Relaxed structures: Ga5PSb4

One point defect at a time was put into Ga5PSb4: Ga-on-P antisite; Sb-on-P antisite. The perfect cell has 40 atoms. Its lattice was held, and the atoms relaxed.

A neutral Ga-on-P antisite in Ga5PSb4 (I-4), 40-atom cell, relaxed in r2SCAN:
{"group": "I-4", "cell": {"a": 13.386, "c": 11.985}, "sites": [["Ga", "2a", 0, 0, 0], ["Ga", "8g", 0.0448, 0.3607, 0.3649], ["Ga", "8g", 0.0462, 0.8606, 0.6135], ["Ga", "8g", 0.048, 0.36, 0.8621], ["Ga", "8g", 0.0482, 0.8589, 0.1159], ["Ga", "8g", 0.2458, 0.7518, 0.8774], ["P", "2b", 0, 0, 0.5], ["P", "2c", 0, 0.5, 0.25], ["P", "2d", 0, 0.5, 0.75], ["Sb", "8g", 0.0942, 0.696, 0.0018], ["Sb", "8g", 0.0968, 0.1991, 0.2524], ["Sb", "8g", 0.0991, 0.6986, 0.5005], ["Sb", "8g", 0.0994, 0.1983, 0.7474]]}

A neutral Ga-on-P antisite in Ga5PSb4 (I-4), 40-atom cell, relaxed in PBEsol:
{"group": "I-4", "cell": {"a": 13.336, "c": 11.944}, "sites": [["Ga", "2a", 0, 0, 0], ["Ga", "8g", 0.0444, 0.3606, 0.3647], ["Ga", "8g", 0.046, 0.8607, 0.6133], ["Ga", "8g", 0.0482, 0.8589, 0.1157], ["Ga", "8g", 0.0483, 0.36, 0.8616], ["Ga", "8g", 0.2452, 0.7519, 0.8777], ["P", "2b", 0, 0, 0.5], ["P", "2c", 0, 0.5, 0.25], ["P", "2d", 0, 0.5, 0.75], ["Sb", "8g", 0.0936, 0.6955, 0.0021], ["Sb", "8g", 0.0966, 0.1989, 0.2526], ["Sb", "8g", 0.0993, 0.6987, 0.5007], ["Sb", "8g", 0.0997, 0.1981, 0.7473]]}

A neutral Sb-on-P antisite in Ga5PSb4 (I-4), 40-atom cell, relaxed in r2SCAN:
{"group": "I-4", "cell": {"a": 13.386, "c": 11.985}, "sites": [["Ga", "8g", 0.0448, 0.3615, 0.3652], ["Ga", "8g", 0.0468, 0.8607, 0.6126], ["Ga", "8g", 0.049, 0.3606, 0.8622], ["Ga", "8g", 0.0506, 0.8488, 0.1246], ["Ga", "8g", 0.2466, 0.751, 0.8782], ["P", "2b", 0, 0, 0.5], ["P", "2c", 0, 0.5, 0.25], ["P", "2d", 0, 0.5, 0.75], ["Sb", "2a", 0, 0, 0], ["Sb", "8g", 0.0944, 0.6939, 0.0003], ["Sb", "8g", 0.0987, 0.2, 0.2542], ["Sb", "8g", 0.0987, 0.6985, 0.5003], ["Sb", "8g", 0.0987, 0.2003, 0.7454]]}

A neutral Sb-on-P antisite in Ga5PSb4 (I-4), 40-atom cell, relaxed in PBEsol:
{"group": "I-4", "cell": {"a": 13.336, "c": 11.944}, "sites": [["Ga", "8g", 0.0447, 0.3615, 0.365], ["Ga", "8g", 0.0468, 0.8607, 0.6123], ["Ga", "8g", 0.0493, 0.3607, 0.8618], ["Ga", "8g", 0.0506, 0.8487, 0.1247], ["Ga", "8g", 0.2462, 0.7511, 0.8786], ["P", "2b", 0, 0, 0.5], ["P", "2c", 0, 0.5, 0.25], ["P", "2d", 0, 0.5, 0.75], ["Sb", "2a", 0, 0, 0], ["Sb", "8g", 0.0939, 0.6936, 0.0003], ["Sb", "8g", 0.0987, 0.6984, 0.5003], ["Sb", "8g", 0.0988, 0.2003, 0.7452], ["Sb", "8g", 0.0988, 0.1999, 0.2545]]}
